Relaxed structures: Al2PAs

The P and As atoms of Al2PAs were arranged in different patterns on the sites that they share. All patterns used one cell of 12 atoms with 6 of these sites, and the atoms and the lattice relaxed.

Al2PAs (P-4m2), P-4m2 order with 22% unlike pairs, relaxed in PBEsol (ABINIT):
{"group": "P-4m2", "cell": {"a": 3.944, "c": 16.716}, "sites": [["Al", "2g", 0, 0.5, 0.2411], ["Al", "2g", 0, 0.5, 0.5864], ["Al", "2g", 0, 0.5, 0.9197], ["As", "1d", 0, 0, 0.5], ["As", "2f", 0.5, 0.5, 0.3274], ["P", "1b", 0.5, 0.5, 0], ["P", "2e", 0, 0, 0.1606]]}

Al2PAs (P-4m2), P-4m2 order with 67% unlike pairs, relaxed in PBEsol (ABINIT):
{"group": "P-4m2", "cell": {"a": 3.943, "c": 5.574}, "sites": [["Al", "2g", 0, 0.5, 0.2584], ["As", "1b", 0.5, 0.5, 0], ["P", "1d", 0, 0, 0.5]]}

Al2PAs (Pmm2), relaxed in PBEsol (ABINIT):
{"group": "Pmm2", "cell": {"a": 3.944, "b": 3.944, "c": 16.722}, "sites": [["Al", "1b", 0, 0.5, 0.2539], ["Al", "1b", 0, 0.5, 0.5875], ["Al", "1b", 0, 0.5, 0.9209], ["Al", "1c", 0.5, 0, 0.0817], ["Al", "1c", 0.5, 0, 0.415], ["Al", "1c", 0.5, 0, 0.7601], ["As", "1a", 0, 0, 0.1678], ["As", "1a", 0, 0, 0.5013], ["As", "1d", 0.5, 0.5, 0.6738], ["P", "1a", 0, 0, 0.8405], ["P", "1d", 0.5, 0.5, 0.0012], ["P", "1d", 0.5, 0.5, 0.3345]]}
